Relaxed structures: Pb4SSe2Te

In Pb4SSe2Te, every Pb atom was replaced by Ge, Cd or Sn. Each began in the structure of Pb4SSe2Te, and the atoms and the lattice relaxed within its symmetry.

Pb4SSe2Te (P4mm), relaxed in LDA (CP2K):
{"group": "P4mm", "cell": {"a": 4.276, "c": 12.242}, "sites": [["Pb", "1a", 0, 0, 0.2462], ["Pb", "1a", 0, 0, 0.7268], ["Pb", "1b", 0.5, 0.5, 0.0081], ["Pb", "1b", 0.5, 0.5, 0.4911], ["S", "1a", 0, 0, 0.5016], ["Se", "1a", 0, 0, 0.0112], ["Se", "1b", 0.5, 0.5, 0.257], ["Te", "1b", 0.5, 0.5, 0.758]]}

Ge4SSe2Te (P4mm), unstable to distortion according to a learned potential, relaxed in r2SCAN (our DFT code):
{"group": "P4mm", "cell": {"a": 4.03, "c": 11.606}, "sites": [["Ge", "1a", 0, 0, 0.2393], ["Ge", "1a", 0, 0, 0.7174], ["Ge", "1b", 0.5, 0.5, 0.4851], ["Ge", "1b", 0.5, 0.5, 0.9997], ["S", "1a", 0, 0, 0.5101], ["Se", "1a", 0, 0, 0.0204], ["Se", "1b", 0.5, 0.5, 0.2657], ["Te", "1b", 0.5, 0.5, 0.7624]]}

Ge4SSe2Te (P4mm), unstable to distortion according to a learned potential, relaxed in LDA (CP2K):
{"group": "P4mm", "cell": {"a": 3.949, "c": 11.297}, "sites": [["Ge", "1a", 0, 0, 0.2425], ["Ge", "1a", 0, 0, 0.7196], ["Ge", "1b", 0.5, 0.5, 0.005], ["Ge", "1b", 0.5, 0.5, 0.4878], ["S", "1a", 0, 0, 0.5064], ["Se", "1a", 0, 0, 0.0166], ["Se", "1b", 0.5, 0.5, 0.2616], ["Te", "1b", 0.5, 0.5, 0.7605]]}

Cd4SSe2Te (P4mm), unstable to distortion according to a learned potential, relaxed in PBEsol (our DFT code):
{"group": "P4mm", "cell": {"a": 3.982, "c": 11.671}, "sites": [["Cd", "1a", 0, 0, 0.2516], ["Cd", "1a", 0, 0, 0.7131], ["Cd", "1b", 0.5, 0.5, 0.0168], ["Cd", "1b", 0.5, 0.5, 0.4918], ["S", "1a", 0, 0, 0.4914], ["Se", "1a", 0, 0, 0.0169], ["Se", "1b", 0.5, 0.5, 0.2605], ["Te", "1b", 0.5, 0.5, 0.7579]]}

Cd4SSe2Te (P4mm), unstable to distortion according to a learned potential, relaxed in r2SCAN (our DFT code):
{"group": "P4mm", "cell": {"a": 4.032, "c": 11.788}, "sites": [["Cd", "1a", 0, 0, 0.2519], ["Cd", "1a", 0, 0, 0.7137], ["Cd", "1b", 0.5, 0.5, 0.0166], ["Cd", "1b", 0.5, 0.5, 0.4906], ["S", "1a", 0, 0, 0.4922], ["Se", "1a", 0, 0, 0.0182], ["Se", "1b", 0.5, 0.5, 0.2608], ["Te", "1b", 0.5, 0.5, 0.756]]}

Cd4SSe2Te (P4mm), unstable to distortion according to a learned potential, relaxed in LDA (CP2K):
{"group": "P4mm", "cell": {"a": 3.975, "c": 11.515}, "sites": [["Cd", "1a", 0, 0, 0.2518], ["Cd", "1a", 0, 0, 0.7181], ["Cd", "1b", 0.5, 0.5, 0.0154], ["Cd", "1b", 0.5, 0.5, 0.4923], ["S", "1a", 0, 0, 0.4918], ["Se", "1a", 0, 0, 0.0148], ["Se", "1b", 0.5, 0.5, 0.2586], ["Te", "1b", 0.5, 0.5, 0.7571]]}

Sn4SSe2Te (P4mm), unstable to distortion according to a learned potential, relaxed in LDA (CP2K):
{"group": "P4mm", "cell": {"a": 4.212, "c": 11.996}, "sites": [["S", "1a", 0, 0, 0.5048], ["Se", "1a", 0, 0, 0.0117], ["Se", "1b", 0.5, 0.5, 0.2563], ["Sn", "1a", 0, 0, 0.2453], ["Sn", "1a", 0, 0, 0.7266], ["Sn", "1b", 0.5, 0.5, 0.0077], ["Sn", "1b", 0.5, 0.5, 0.491], ["Te", "1b", 0.5, 0.5, 0.7565]]}

Sn4SSe2Te (P4mm), held on the lattice of Pb4SSe2Te, relaxed in LDA (CP2K):
{"group": "P4mm", "cell": {"a": 4.275, "c": 12.242}, "sites": [["S", "1a", 0, 0, 0.506], ["Se", "1a", 0, 0, 0.0172], ["Se", "1b", 0.5, 0.5, 0.2585], ["Sn", "1a", 0, 0, 0.2442], ["Sn", "1a", 0, 0, 0.7223], ["Sn", "1b", 0.5, 0.5, 0.0061], ["Sn", "1b", 0.5, 0.5, 0.4881], ["Te", "1b", 0.5, 0.5, 0.7575]]}
